Relaxed structures: PbO

In PbO, one Pb atom in 16 was replaced by Cr, Ta or Ir. All runs used one cell of 32 atoms, in which the atoms and the lattice relaxed.

Cr substituting for Pb in PbO (P4/nmm), 1 in 16, spin-polarized, relaxed in r2SCAN+rVV10:
{"group": "I4mm", "cell": {"a": 11.234, "c": 9.944}, "sites": [["Cr", "2a", 0, 0, 0.8397], ["O", "8c", 0.1225, 0.1225, 0.8756], ["O", "8c", 0.1251, 0.1251, 0.3668], ["O", "16e", 0.1253, 0.3746, 0.3732], ["Pb", "2a", 0, 0, 0.2475], ["Pb", "4b", 0, 0.5, 0.2541], ["Pb", "8c", 0.2466, 0.2466, 0.7531], ["Pb", "8d", 0, 0.2459, 0.4899], ["Pb", "8d", 0, 0.2542, 0.9944]]}

Ta substituting for Pb in PbO (P4/nmm), 1 in 16, relaxed in r2SCAN+rVV10:
{"group": "I4mm", "cell": {"a": 11.284, "c": 9.659}, "sites": [["O", "8c", 0.1181, 0.1181, 0.8658], ["O", "8c", 0.1246, 0.1246, 0.3704], ["O", "16e", 0.1257, 0.3727, 0.8745], ["Pb", "2a", 0, 0, 0.2442], ["Pb", "4b", 0, 0.5, 0.2523], ["Pb", "8c", 0.2477, 0.2477, 0.2484], ["Pb", "8d", 0, 0.2405, 0.5018], ["Pb", "8d", 0, 0.2604, 0.9988], ["Ta", "2a", 0, 0, 0.8148]]}

Ta substituting for Pb in PbO (P4/nmm), 1 in 16, relaxed in rVV10:
{"group": "I4mm", "cell": {"a": 11.577, "c": 9.7}, "sites": [["O", "8c", 0.117, 0.117, 0.8654], ["O", "8c", 0.1248, 0.1248, 0.3692], ["O", "16e", 0.1257, 0.3726, 0.8749], ["Pb", "2a", 0, 0, 0.2425], ["Pb", "4b", 0, 0.5, 0.2519], ["Pb", "8c", 0.248, 0.248, 0.2481], ["Pb", "8d", 0, 0.2401, 0.5019], ["Pb", "8d", 0, 0.2606, 0.9996], ["Ta", "2a", 0, 0, 0.8181]]}

Ir substituting for Pb in PbO (P4/nmm), 1 in 16, spin-polarized, relaxed in r2SCAN+rVV10:
{"group": "I4mm", "cell": {"a": 11.238, "c": 9.989}, "sites": [["Ir", "2a", 0, 0, 0.8514], ["O", "8c", 0.1249, 0.1249, 0.8711], ["O", "8c", 0.1255, 0.1255, 0.3708], ["O", "16e", 0.1255, 0.3745, 0.8721], ["Pb", "2a", 0, 0, 0.2508], ["Pb", "4b", 0, 0.5, 0.2542], ["Pb", "8c", 0.2492, 0.2492, 0.7509], ["Pb", "8d", 0, 0.2461, 0.4919], ["Pb", "8d", 0, 0.2557, 0.9934]]}

Ir substituting for Pb in PbO (P4/nmm), 1 in 16, spin-polarized, relaxed in rVV10:
{"group": "I4mm", "cell": {"a": 11.534, "c": 9.857}, "sites": [["Ir", "2a", 0, 0, 0.8413], ["O", "8c", 0.1229, 0.1229, 0.8656], ["O", "8c", 0.1253, 0.1253, 0.3734], ["O", "16e", 0.1258, 0.374, 0.8732], ["Pb", "2a", 0, 0, 0.251], ["Pb", "4b", 0, 0.5, 0.253], ["Pb", "8c", 0.2496, 0.2496, 0.2487], ["Pb", "8d", 0, 0.2456, 0.4973], ["Pb", "8d", 0, 0.2545, 0.9941]]}
